Relaxed structures: In2PAs

One point defect at a time was put into In2PAs: In-on-P antisite (site 3 of 3); As vacancy (site 2 of 3); As vacancy (site 3 of 3). The perfect cell has 24 atoms. Its lattice was held, and the atoms relaxed.

A neutral In-on-P antisite (site 3 of 3) in In2PAs (Pm), 24-atom cell, relaxed in PBEsol (GPAW):
24
Lattice="-7.3089 4.2253 -0.0036 7.3089 4.2253 0.0036 -0.0051 4.2253 -10.3443" pbc="T T T"
In -3.669 6.338 -10.274
In 3.581 6.338 -10.139
As 0.03 4.27 -7.814
As 0.03 8.406 -7.814
P -3.663 6.338 -7.727
P 3.656 6.338 -7.652
In -1.189 10.563 -7.019
In -1.268 6.338 -6.873
In -4.829 8.446 -6.897
In 2.48 8.456 -6.894
P 2.446 4.253 -4.356
P 2.446 8.424 -4.356
P -1.234 6.338 -4.317
In 6.066 6.338 -4.327
In -5.909 6.338 -3.524
In 1.209 6.338 -3.514
In -2.52 4.342 -3.372
In -2.52 8.334 -3.372
As 1.257 2.113 -0.946
As 1.224 6.338 -0.905
As 4.813 4.174 -0.78
As -2.496 4.276 -0.784
In 0.002 4.202 -0.066
In 0.002 8.474 -0.066

A neutral As vacancy (site 2 of 3) in In2PAs (Pm), 24-atom cell, relaxed in PBEsol (GPAW):
23
Lattice="-7.3089 4.2253 -0.0036 7.3089 4.2253 0.0036 -0.0051 4.2253 -10.3443" pbc="T T T"
In -0.212 4.225 -9.701
P -3.651 6.313 -7.781
P 3.658 6.363 -7.778
As -0.006 8.451 -7.796
In -1.167 6.193 -7.056
In 6.142 6.483 -7.052
In 2.45 8.451 -6.88
In -4.567 8.451 -6.763
P -1.199 6.299 -4.446
P 6.11 6.377 -4.443
P 2.455 8.451 -4.332
P 2.432 4.225 -4.23
In -2.357 8.451 -3.552
In -2.418 4.225 -3.508
In -6.123 6.285 -3.473
In 1.186 6.391 -3.469
As -2.436 4.225 -0.883
As 1.089 1.942 -0.799
As 4.878 4.225 -0.846
As 1.089 6.509 -0.799
In 0.064 4.225 -0.077
In 3.574 2.11 -0.02
In 3.574 6.341 -0.02

A neutral As vacancy (site 3 of 3) in In2PAs (Pm), 24-atom cell, relaxed in PBEsol (GPAW):
23
Lattice="-7.3089 4.2253 -0.0036 7.3089 4.2253 0.0036 -0.0051 4.2253 -10.3443" pbc="T T T"
P -3.643 6.314 -7.775
P 3.666 6.362 -7.772
As -0.041 4.225 -7.744
As -0.001 8.451 -7.743
In -4.817 8.451 -6.942
In 2.477 8.451 -6.875
In 6.034 6.317 -6.811
In -1.274 6.359 -6.814
P 2.497 4.225 -4.324
P 2.448 8.451 -4.333
P 6.073 6.306 -4.241
P -1.236 6.37 -4.245
In -2.429 4.225 -3.505
In 1.234 6.319 -3.535
In -6.075 6.357 -3.539
In 4.863 4.225 -3.229
As 1.232 2.076 -0.897
As -2.444 4.225 -0.877
As 1.232 6.375 -0.897
In 7.073 4.225 -0.072
In 3.72 2.215 -0.007
In 0.026 4.225 -0.034
In 3.72 6.235 -0.007
